Relaxed structures: Pd3Au

Films of Pd3Au with (100) faces were cut to different thicknesses. Each has the bulk's composition, and bare surfaces. The in-plane lattice was held at the bulk's, and all atoms relaxed.

The (100) surface of Pd3Au (I4/mmm), 3.9 Å film, relaxed in r2SCAN:
8
Lattice="7.9424 0 0 0 3.9577 0 0 0 14.963" pbc="T T F"
Au 0 1.979 6.419
Pd 2.021 0 6.534
Pd 5.921 0 6.534
Pd 3.971 1.979 6.579
Pd 0 0 8.384
Pd 1.95 1.979 8.429
Pd 5.993 1.979 8.429
Au 3.971 0 8.544

The (100) surface of Pd3Au (I4/mmm), 3.9 Å film, relaxed in PBEsol:
8
Lattice="7.8569 0 0 0 3.926 0 0 0 14.963" pbc="T T F"
Au 0 1.963 6.414
Pd 2.007 0 6.55
Pd 5.85 0 6.55
Pd 3.928 1.963 6.603
Pd 0 0 8.36
Pd 1.922 1.963 8.413
Pd 5.935 1.963 8.413
Au 3.928 0 8.549

The (100) surface of Pd3Au (I4/mmm), 5.9 Å film, relaxed in r2SCAN:
12
Lattice="7.9424 0 0 0 3.9577 0 0 0 16.926" pbc="T T F"
Pd 1.994 0 6.524
Pd 5.948 0 6.524
Au 0 1.979 6.452
Pd 3.971 1.979 6.531
Pd 0 0 8.463
Au 3.971 0 8.463
Pd 1.965 1.979 8.463
Pd 5.977 1.979 8.463
Pd 1.994 0 10.402
Pd 5.948 0 10.402
Pd 3.971 1.979 10.395
Au 0 1.979 10.474

The (100) surface of Pd3Au (I4/mmm), 5.9 Å film, relaxed in PBEsol:
12
Lattice="7.8569 0 0 0 3.926 0 0 0 16.926" pbc="T T F"
Pd 1.967 0 6.549
Pd 5.89 0 6.549
Au 0 1.963 6.457
Pd 3.928 1.963 6.556
Pd 0 0 8.463
Au 3.928 0 8.463
Pd 1.937 1.963 8.463
Pd 5.92 1.963 8.463
Pd 1.967 0 10.377
Pd 5.89 0 10.377
Pd 3.928 1.963 10.37
Au 0 1.963 10.469

The (100) surface of Pd3Au (I4/mmm), 7.9 Å film, relaxed in r2SCAN:
16
Lattice="7.9424 0 0 0 3.9577 0 0 0 18.889" pbc="T T F"
Au 0 1.979 6.44
Pd 1.99 0 6.53
Pd 5.953 0 6.53
Pd 3.971 1.979 6.511
Pd 0 0 8.448
Au 3.971 0 8.465
Pd 1.983 1.979 8.463
Pd 5.96 1.979 8.463
Pd 1.989 0 10.427
Pd 5.954 0 10.427
Au 0 1.979 10.424
Pd 3.971 1.979 10.441
Pd 0 0 12.378
Au 3.971 0 12.449
Pd 1.982 1.979 12.359
Pd 5.961 1.979 12.359

The (100) surface of Pd3Au (I4/mmm), 7.9 Å film, relaxed in PBEsol:
16
Lattice="7.8569 0 0 0 3.926 0 0 0 18.889" pbc="T T F"
Au 0 1.963 6.466
Pd 3.928 1.963 6.542
Pd 1.971 0 6.558
Pd 5.885 0 6.558
Pd 0 0 8.452
Au 3.928 0 8.476
Pd 1.959 1.963 8.468
Pd 5.898 1.963 8.468
Pd 1.969 0 10.421
Pd 5.888 0 10.421
Au 0 1.963 10.413
Pd 3.928 1.963 10.437
Pd 0 0 12.347
Pd 1.957 1.963 12.331
Pd 5.9 1.963 12.331
Au 3.928 0 12.423

The (100) surface of Pd3Au (I4/mmm), 9.8 Å film, relaxed in r2SCAN:
20
Lattice="7.9424 0 0 0 3.9577 0 0 0 20.8521" pbc="T T F"
Au 0 1.979 6.439
Pd 1.99 0 6.523
Pd 5.953 0 6.523
Pd 3.971 1.979 6.507
Pd 0 0 8.446
Au 3.971 0 8.458
Pd 1.981 1.979 8.459
Pd 5.961 1.979 8.459
Pd 1.983 0 10.426
Pd 5.959 0 10.426
Au 0 1.979 10.426
Pd 3.971 1.979 10.426
Pd 0 0 12.406
Au 3.971 0 12.394
Pd 1.981 1.979 12.393
Pd 5.961 1.979 12.393
Pd 1.99 0 14.329
Pd 5.953 0 14.329
Pd 3.971 1.979 14.345
Au 0 1.979 14.413

The (100) surface of Pd3Au (I4/mmm), 9.8 Å film, relaxed in PBEsol:
20
Lattice="7.8569 0 0 0 3.926 0 0 0 20.8521" pbc="T T F"
Au 0 1.963 6.465
Pd 3.928 1.963 6.544
Pd 1.969 0 6.558
Pd 5.887 0 6.558
Pd 0 0 8.459
Au 3.928 0 8.476
Pd 1.956 1.963 8.47
Pd 5.901 1.963 8.47
Pd 1.96 0 10.426
Pd 5.896 0 10.426
Au 0 1.963 10.426
Pd 3.928 1.963 10.426
Pd 0 0 12.393
Au 3.928 0 12.376
Pd 1.956 1.963 12.382
Pd 5.901 1.963 12.382
Pd 1.969 0 14.294
Pd 5.887 0 14.294
Pd 3.928 1.963 14.308
Au 0 1.963 14.387
